Relaxed structures: Nb3Te2

One point defect at a time was put into Nb3Te2: Nb vacancy (9-fold site); Nb-on-Te antisite. The perfect cell has 25 atoms. Its lattice was held, and the atoms relaxed.

A neutral Nb vacancy (9-fold site) in Nb3Te2 (I4/mmm), 25-atom cell, relaxed in r2SCAN+D3(BJ) (VASP):
{"group": "I4", "cell": {"a": 7.804, "c": 18.22}, "sites": [["Nb", "2a", 0, 0, 0.1996], ["Nb", "2a", 0, 0, 0.7841], ["Nb", "8c", 0.096, 0.7056, 0.6994], ["Nb", "8c", 0.0976, 0.7014, 0.1147], ["Nb", "8c", 0.1025, 0.7012, 0.2829], ["Te", "2a", 0, 0, 0.0343], ["Te", "2a", 0, 0, 0.3641], ["Te", "8c", 0.0995, 0.6997, 0.54], ["Te", "8c", 0.0999, 0.6968, 0.8629]]}

A neutral Nb vacancy (9-fold site) in Nb3Te2 (I4/mmm), 25-atom cell, relaxed in rev-vdW-DF2 (VASP):
{"group": "I4", "cell": {"a": 7.81, "c": 18.294}, "sites": [["Nb", "2a", 0, 0, 0.1997], ["Nb", "2a", 0, 0, 0.7828], ["Nb", "8c", 0.0964, 0.7058, 0.6994], ["Nb", "8c", 0.0971, 0.7021, 0.116], ["Nb", "8c", 0.102, 0.7008, 0.2819], ["Te", "2a", 0, 0, 0.0335], ["Te", "2a", 0, 0, 0.3645], ["Te", "8c", 0.099, 0.7003, 0.5396], ["Te", "8c", 0.1001, 0.697, 0.8634]]}

A neutral Nb-on-Te antisite in Nb3Te2 (I4/mmm), 25-atom cell, relaxed in r2SCAN+D3(BJ) (VASP):
{"group": "I4", "cell": {"a": 7.804, "c": 18.22}, "sites": [["Nb", "2a", 0, 0, 0.1965], ["Nb", "2a", 0, 0, 0.3649], ["Nb", "2a", 0, 0, 0.619], ["Nb", "2a", 0, 0, 0.7855], ["Nb", "8c", 0.0975, 0.7004, 0.2809], ["Nb", "8c", 0.0992, 0.7008, 0.1155], ["Nb", "8c", 0.0996, 0.701, 0.7006], ["Te", "2a", 0, 0, 0.0328], ["Te", "8c", 0.0985, 0.7019, 0.5364], ["Te", "8c", 0.1273, 0.6922, 0.8669]]}

A neutral Nb-on-Te antisite in Nb3Te2 (I4/mmm), 25-atom cell, relaxed in rev-vdW-DF2 (VASP):
{"group": "I4", "cell": {"a": 7.81, "c": 18.294}, "sites": [["Nb", "2a", 0, 0, 0.1968], ["Nb", "2a", 0, 0, 0.3646], ["Nb", "2a", 0, 0, 0.6199], ["Nb", "2a", 0, 0, 0.7841], ["Nb", "8c", 0.0976, 0.7002, 0.2802], ["Nb", "8c", 0.0993, 0.7006, 0.1164], ["Nb", "8c", 0.0995, 0.7007, 0.7006], ["Te", "2a", 0, 0, 0.0324], ["Te", "8c", 0.0986, 0.702, 0.5356], ["Te", "8c", 0.1271, 0.6923, 0.8678]]}
